Crystal record: Cd3Zn3S5Te (P3m1)

The starting structure is that of ZnS (P6_3mc), with 1/6 of the S replaced by Te and 1/2 of the Zn replaced by Cd in one ordered arrangement.

How was it computed?
Structure relaxed by PBEsol in the program VASP. Also run on that structure: the hybrid HSE06 (VASP). Relaxed separately: the machine-learned potential PET-OMat-S.

Computing times, on virtual CPUs of a shared server
Method | k-points | One run
PBEsol (VASP) | 7×7×1 | 2.3 min on 1 CPU
HSE06 (VASP) | 4×4×1 | 20 min on 2 CPUs
PET-OMat-S | n/a | under 1 s on 1 CPU
One run is the wall time to compute the 12-atom cell from scratch, at fixed geometry with those k-points, plus any analysis of its bands, orbitals and charges, which differs between methods.

Spin-orbit coupling is left out of the properties listed below, though the crystal holds Te. The formation energy's elemental references include the S8 molecule.

Where are the atoms?
The crystal is trigonal (P3m1). Its primitive cell in POSCAR format:
Cd3Zn3S5Te
1.0
4.0039 0 0
-2.0019 3.4675 0
0 0 20.0979
S Zn Cd Te
5 3 3 1
Direct
0.3333 0.6667 0.9697
0.6667 0.3333 0.4393
0.6667 0.3333 0.8207
0.3333 0.6667 0.2675
0 0 0.1193
0.3333 0.6667 0.8542
0.3333 0.6667 0.1523
0 0 0.0037
0.6667 0.3333 0.3143
0.6667 0.3333 0.697
0 0 0.4868
0 0 0.6253

Zn has 4 S at 2.31 to 2.41 Å.

What does the calculation predict?
Property | PBEsol | HSE06 | PET-OMat-S
Band gap (eV) | 0.00 | 0.45 | n/a
Formation energy (eV/atom) | −0.596 | n/a | −0.625
Volume per atom (Å³) | 23.25 | n/a | 24.49
Bulk modulus (GPa) | n/a | n/a | 54

It has no band gap in PBEsol. The force field Stillinger-Weber disagrees on the bulk modulus, giving 85 GPa.

What is known of its stability?
At 0 K, PET-OMat-S finds no imaginary vibration in a supercell of 48 atoms.